BiCo6InN2 (P4/mmm)

This crystal was derived from ScCo6InN2 (P4/mmm; itself made from Co3InN by substitution) by replacing Sc by Bi.

How was it computed?
Structure relaxed by PBEsol in the program VASP. Also run on that structure: r2SCAN (VASP). Relaxed separately: the machine-learned potential PET-OMat-S.

Computing times, on virtual CPUs of a shared server
Method | k-points | One run
PBEsol (VASP) | 8×8×4 | 3.4 min on 4 CPUs
r2SCAN (VASP) | 8×8×4 | 8.5 min on 8 CPUs
PET-OMat-S | n/a | under 1 s on 1 CPU
One run is the wall time to compute the 10-atom cell from scratch, at fixed geometry with those k-points, plus any analysis of its bands, orbitals and charges, which differs between methods.

The density of states is a broadened average over interpolated bands, and can be 20% or more from the value at the Fermi level itself. The spins were started parallel, and another order may lie lower.

Where are the atoms?
The crystal is tetragonal (P4/mmm). Its primitive cell in extended XYZ format, in Å:
10
Lattice="-3.8337 0 0 0 -3.8337 0 0 0 7.7427" pbc="T T T"
N -1.917 -1.917 1.921
N -1.917 -1.917 5.821
Bi 0 0 3.871
Co -1.917 0 1.844
Co 0 -1.917 1.844
Co -1.917 -1.917 0
Co -1.917 0 5.898
Co 0 -1.917 5.898
Co -1.917 -1.917 3.871
In 0 0 0

What does the calculation predict?
Formation energy (eV/atom): PBEsol gives −0.005, PET-OMat-S gives 0.083
Spin moment per atom (μB): PBEsol gives 0.56, r2SCAN gives 0.63
Volume per atom (Å³): PBEsol gives 11.38, PET-OMat-S gives 11.94
Bulk modulus (GPa): PET-OMat-S gives 165
Density of states at E_F (states/eV per atom): PBEsol gives 0.77, r2SCAN gives 0.55

It has no band gap in PBEsol, and the states at the Fermi level are mainly Co d.

What is known of its stability?
At 0 K, PET-OMat-S finds no imaginary vibration in a supercell of 40 atoms.